Relaxed structures: PdTiMoSe6

Biaxial strain was applied to a sheet of PdTiMoSe6 in its plane. Positive strain is tensile. Only the atoms relaxed in the strained cells.

A sheet of PdTiMoSe6, relaxed in PBE (Quantum ESPRESSO):
9
Lattice="9.5488 -0.0065 0 -0.564 3.2396 0 0 0 16.8373" pbc="T T F"
Se 1.528 0.266 6.486
Se 7.016 2.89 7.002
Se 4.454 0.775 7.089
Mo 2.424 2.091 8.045
Pd 0.034 0.006 8.435
Ti 6.529 1.137 8.822
Se 4.456 2.445 9.751
Se 2.002 0.349 9.881
Se 7.496 2.974 10.381

A sheet of PdTiMoSe6, -2.4% biaxial strain in its plane, relaxed in PBE (Quantum ESPRESSO):
9
Lattice="9.3192 -0.0064 0 -0.5504 3.1618 0 0 0 16.8373" pbc="T T F"
Se 1.464 0.255 6.452
Se 6.829 2.818 6.963
Se 4.379 0.762 7.06
Mo 2.351 2.038 8.045
Pd 0.023 0.004 8.432
Ti 6.396 1.113 8.82
Se 4.341 2.385 9.783
Se 1.954 0.34 9.907
Se 7.339 2.907 10.429

A sheet of PdTiMoSe6, -1.2% biaxial strain in its plane, relaxed in PBE (Quantum ESPRESSO):
9
Lattice="9.4338 -0.0065 0 -0.5572 3.2007 0 0 0 16.8373" pbc="T T F"
Se 1.496 0.261 6.468
Se 6.921 2.854 6.983
Se 4.417 0.769 7.074
Mo 2.388 2.065 8.045
Pd 0.029 0.005 8.433
Ti 6.462 1.125 8.822
Se 4.397 2.414 9.767
Se 1.978 0.344 9.894
Se 7.418 2.94 10.405

A sheet of PdTiMoSe6, +1.2% biaxial strain in its plane, relaxed in PBE (Quantum ESPRESSO):
9
Lattice="9.663 -0.0067 0 -0.5707 3.2784 0 0 0 16.8373" pbc="T T F"
Se 1.558 0.271 6.504
Se 7.111 2.927 7.019
Se 4.487 0.781 7.106
Mo 2.461 2.117 8.044
Pd 0.04 0.007 8.437
Ti 6.598 1.149 8.822
Se 4.515 2.475 9.735
Se 2.026 0.353 9.87
Se 7.573 3.007 10.357

A sheet of PdTiMoSe6, +2.4% biaxial strain in its plane, relaxed in PBE (Quantum ESPRESSO):
9
Lattice="9.7776 -0.0067 0 -0.5775 3.3173 0 0 0 16.8373" pbc="T T F"
Se 1.588 0.277 6.523
Se 7.21 2.964 7.035
Se 4.516 0.786 7.13
Mo 2.496 2.143 8.041
Pd 0.045 0.008 8.438
Ti 6.671 1.161 8.821
Se 4.576 2.506 9.715
Se 2.05 0.357 9.86
Se 7.648 3.04 10.33
